Relaxed structures: AlB3N2P2

In AlB3N2P2, every P atom was replaced by As or Sb. Each began in the structure of AlB3N2P2, and the atoms and the lattice relaxed within its symmetry.

AlB3N2As2 (P3m1), held on the lattice of AlB3N2P2, relaxed in PBEsol (Quantum ESPRESSO):
{"group": "P3m1", "cell": {"a": 3.03, "c": 10.0}, "sites": [["Al", "1a", 0, 0, 0.005], ["As", "1a", 0, 0, 0.3004], ["As", "1c", "2/3", "1/3", 0.5747], ["B", "1a", 0, 0, 0.4975], ["B", "1c", "2/3", "1/3", 0.216], ["B", "1c", "2/3", "1/3", 0.7759], ["N", "1a", 0, 0, 0.8184], ["N", "1c", "2/3", "1/3", 0.0622]]}
